Relaxed structures: BiSb3Nb4O16

In BiSb3Nb4O16, every Bi atom was replaced by Al or As. Each began in the structure of BiSb3Nb4O16, and the atoms and the lattice relaxed within its symmetry.

AlSb3Nb4O16 (P1), relaxed in PBEsol (VASP) (doubtful: two programs disagree under PBEsol):
24
Lattice="5.2989 -0.278 0.2209 -0.0152 7.5413 0.0431 0.2502 1.7586 7.9823" pbc="T T T"
O 4.279 2.291 0.571
O 2.508 6.823 1.214
Sb 1.04 0.952 1.283
Nb 1.331 5.239 1.395
O 2.714 4.022 1.842
O 5.195 6.422 1.94
O 0.163 4.102 2.432
O 2.445 1.281 2.741
Al 3.59 7.251 2.664
Nb 3.894 2.821 2.762
O 4.843 1.06 2.955
O 2.559 6.184 3.736
O 3.578 3.164 4.547
Sb 1.667 2.152 5.249
O 0.317 7.413 5.286
Nb 1.781 6.167 5.436
O 0.67 4.642 5.616
O 2.8 8.008 5.772
O 3.399 5.487 6.342
O 5.184 1.943 6.789
Nb 4.245 3.762 6.794
O 2.575 2.883 6.91
Sb 4.348 7.587 7.033
O 1.283 6.606 7.649

Sb3AsNb4O16 (P1), relaxed in PBEsol (our DFT code):
24
Lattice="5.3901 -0.0089 -0.0478 0.3705 7.5693 -0.073 -0.0687 1.6447 7.892" pbc="T T T"
O 4.733 2.404 0.349
Sb 1.096 1.243 1.077
O 2.903 6.58 1.209
O 5.619 7.146 1.348
Nb 1.426 5.255 1.394
O 2.452 3.695 1.647
O 5.123 4.6 2.021
O 3.132 1.23 2.431
Nb 4.137 3.027 2.525
As 4.095 7.09 2.485
O 0.32 1.946 2.782
O 1.799 5.774 3.505
O 3.899 3.393 4.293
O 5.399 7.27 5
Sb 1.543 2.24 5.108
Nb 1.555 6.194 5.243
O 2.656 7.92 5.309
O 0.606 4.552 5.776
O 3.239 5.483 6.155
Nb 4.262 3.949 6.41
O -0.02 2.061 6.451
O 2.834 2.637 6.63
Sb 4.464 7.969 6.632
O 1.031 6.802 7.475

Sb3AsNb4O16 (P1), relaxed in N12 (VASP):
24
Lattice="5.4081 -0.0077 -0.0776 0.3737 7.6046 -0.0359 -0.1114 1.6939 8.0059" pbc="T T T"
O 4.747 2.366 0.264
Sb 0.993 1.264 1.038
O 2.872 6.663 1.33
O 5.584 7.235 1.352
Nb 1.444 5.302 1.491
O 2.514 3.819 1.688
O 5.182 4.603 2.027
O 3.191 1.301 2.445
As 4.103 7.21 2.517
Nb 4.167 3.065 2.575
O 0.331 2.002 2.741
O 1.716 5.831 3.572
O 3.957 3.415 4.318
Sb 1.522 2.166 5.222
O 5.375 7.295 5.16
Nb 1.518 6.227 5.299
O 2.556 7.92 5.419
O 0.521 4.642 5.881
O 3.159 5.46 6.21
Nb 4.227 3.993 6.445
O -0.004 2.065 6.584
O 2.838 2.66 6.618
Sb 4.606 8.012 6.827
O 0.926 6.973 7.686

Sb3AsNb4O16 (P1), relaxed in HSE06 (our DFT code):
24
Lattice="5.4644 -0.0098 -0.0767 0.3756 7.6672 0.0358 -0.1088 1.7833 8.2576" pbc="T T T"
O 4.756 2.347 0.192
Sb 0.925 1.336 1.025
O 5.596 7.371 1.449
O 2.881 6.813 1.535
Nb 1.481 5.411 1.663
O 2.58 3.955 1.837
O 5.25 4.678 2.107
O 3.264 1.399 2.537
O 0.341 2.098 2.739
Nb 4.228 3.149 2.708
As 4.148 7.375 2.652
O 1.651 5.919 3.735
O 4.068 3.473 4.455
Sb 1.539 2.156 5.416
Nb 1.522 6.283 5.479
O 5.419 7.329 5.504
O 2.524 7.961 5.625
O 0.511 4.71 6.113
O 3.148 5.464 6.372
Nb 4.262 4.032 6.614
O 2.897 2.667 6.745
O 0.03 2.089 6.808
Sb 4.765 8.082 7.199
O 0.987 7.191 8.091
